Computed properties of FeSbS4 (Cm)

FeSbS4 was built from FeNbS4 (P3m1; itself made from SnS2 by substitution) by replacing Nb by Sb.

VASP relaxed the cell in PBE+D3(BJ), with PBE PAW potentials (S, Fe, Sb), a 450 eV cutoff, Gaussian smearing of 0.1 eV.

Computing times, on virtual CPUs of a shared server
Method | k-points | One run
PBE+D3(BJ) (VASP) | 10×6×3 | 3.1 min on 8 CPUs
One run is the wall time to compute the 12-atom cell from scratch, at fixed geometry with those k-points, plus any analysis of its bands, orbitals and charges, which differs between methods.

The relaxed crystal lies within 0.1 Å of the higher symmetry P3m1. In a test of crystals so near a higher symmetry, about one in twenty had stopped over 1 meV per atom short of its minimum. The density of states is a broadened average over interpolated bands, and can be 20% or more from the value at the Fermi level itself. The formation energy's elemental references include the S8 molecule. Bulk FeSbS4 was computed with one antiparallel order, which can lower its symmetry. At its relaxed geometry under PBE+D3(BJ), the parallel order ends about 40 meV per magnetic atom higher, and no other order was tried.

The crystal is monoclinic (Cm). Its 12-atom cell in POSCAR format:
FeSbS4
1.0
3.4727 0 0
0 -0.038 6.1158
0 -10.7413 -0.0027
S Fe Sb
8 2 2
Direct
0.5 0.1661 0.775
0 0.3341 0.2321
0 0.9939 0.0207
0 0.006 0.4715
0 0.6661 0.775
0.5 0.8341 0.2321
0.5 0.4939 0.0207
0.5 0.506 0.4715
0.5 0.164 0.1272
0 0.664 0.1272
0 0.3359 0.6236
0.5 0.8359 0.6236

Property | PBE+D3(BJ)
Formation energy (eV/atom) | −0.253
Volume per atom (Å³) | 19.01
Density of states within 0.4 eV of E_F (states/eV per atom) | 0.75

It has no band gap in PBE+D3(BJ), and the states at the Fermi level are mainly Fe d and S p.